Relaxed structures: Pb2SnTiO6

In Pb2SnTiO6, every Pb atom was replaced by Ge or Ba. Each began in the structure of Pb2SnTiO6, and the atoms and the lattice relaxed within its symmetry.

Pb2SnTiO6 (P4mm), relaxed in WC (Quantum ESPRESSO):
{"group": "P4mm", "cell": {"a": 3.993, "c": 8.204}, "sites": [["O", "1b", 0.5, 0.5, 0.0032], ["O", "1b", 0.5, 0.5, 0.5251], ["O", "2c", 0, 0.5, 0.235], ["O", "2c", 0, 0.5, 0.7601], ["Pb", "1a", 0, 0, 0.0398], ["Pb", "1a", 0, 0, 0.5686], ["Sn", "1b", 0.5, 0.5, 0.2805], ["Ti", "1b", 0.5, 0.5, 0.7829]]}

Ge2SnTiO6 (P4mm), unstable to distortion according to a learned potential, relaxed in WC (Quantum ESPRESSO):
{"group": "P4mm", "cell": {"a": 3.752, "c": 9.149}, "sites": [["Ge", "1a", 0, 0, 0.0782], ["Ge", "1a", 0, 0, 0.6078], ["O", "1b", 0.5, 0.5, 0.5137], ["O", "1b", 0.5, 0.5, 0.9864], ["O", "2c", 0, 0.5, 0.2123], ["O", "2c", 0, 0.5, 0.738], ["Sn", "1b", 0.5, 0.5, 0.3047], ["Ti", "1b", 0.5, 0.5, 0.7987]]}

Ba2SnTiO6 (P4/mmm), unstable to distortion according to a learned potential, relaxed in WC (Quantum ESPRESSO):
{"group": "P4/mmm", "cell": {"a": 4.065, "c": 8.089}, "sites": [["Ba", "2g", 0, 0, 0.2581], ["O", "2e", 0, 0.5, 0.5], ["O", "2f", 0, 0.5, 0], ["O", "2h", 0.5, 0.5, 0.2602], ["Sn", "1c", 0.5, 0.5, 0], ["Ti", "1d", 0.5, 0.5, 0.5]]}

Ba2SnTiO6 (P4/mmm), held on the lattice of Pb2SnTiO6, relaxed in WC (Quantum ESPRESSO):
{"group": "P4/mmm", "cell": {"a": 3.993, "c": 8.202}, "sites": [["Ba", "2g", 0, 0, 0.2581], ["O", "2e", 0, 0.5, 0.5], ["O", "2f", 0, 0.5, 0], ["O", "2h", 0.5, 0.5, 0.2604], ["Sn", "1c", 0.5, 0.5, 0], ["Ti", "1d", 0.5, 0.5, 0.5]]}
